Relaxed structures: MoVC2

In MoVC2, every V atom was replaced by Hf or W. Each began in the structure of MoVC2, and the atoms and the lattice relaxed within its symmetry.

MoVC2 (P-3m1), relaxed in rSCAN (VASP):
{"group": "P-3m1", "cell": {"a": 2.903, "c": 5.416}, "sites": [["C", "2d", "1/3", "2/3", 0.7376], ["Mo", "1a", 0, 0, 0], ["V", "1b", 0, 0, 0.5]]}

MoHfC2 (P-3m1), relaxed in PBEsol (VASP):
{"group": "P-3m1", "cell": {"a": 3.125, "c": 5.498}, "sites": [["C", "2d", "1/3", "2/3", 0.7642], ["Hf", "1b", 0, 0, 0.5], ["Mo", "1a", 0, 0, 0]]}

MoHfC2 (P-3m1), relaxed in LDA (ABINIT):
{"group": "P-3m1", "cell": {"a": 3.104, "c": 5.455}, "sites": [["C", "2d", "1/3", "2/3", 0.7634], ["Hf", "1b", 0, 0, 0.5], ["Mo", "1a", 0, 0, 0]]}

MoWC2 (P-3m1), relaxed in PBEsol (VASP):
{"group": "P-3m1", "cell": {"a": 2.894, "c": 5.7}, "sites": [["C", "2d", "1/3", "2/3", 0.7495], ["Mo", "1a", 0, 0, 0], ["W", "1b", 0, 0, 0.5]]}

MoWC2 (P-3m1), relaxed in rSCAN (VASP):
{"group": "P-3m1", "cell": {"a": 2.912, "c": 5.706}, "sites": [["C", "2d", "1/3", "2/3", 0.7486], ["Mo", "1a", 0, 0, 0], ["W", "1b", 0, 0, 0.5]]}

MoHfC2 (P-3m1), held on the lattice of MoVC2, relaxed in PBEsol (VASP):
{"group": "P-3m1", "cell": {"a": 2.868, "c": 5.451}, "sites": [["C", "2d", "1/3", "2/3", 0.7664], ["Hf", "1b", 0, 0, 0.5], ["Mo", "1a", 0, 0, 0]]}

MoHfC2 (P-3m1), held on the lattice of MoVC2, relaxed in LDA (ABINIT):
{"group": "P-3m1", "cell": {"a": 2.85, "c": 5.422}, "sites": [["C", "2d", "1/3", "2/3", 0.7656], ["Hf", "1b", 0, 0, 0.5], ["Mo", "1a", 0, 0, 0]]}
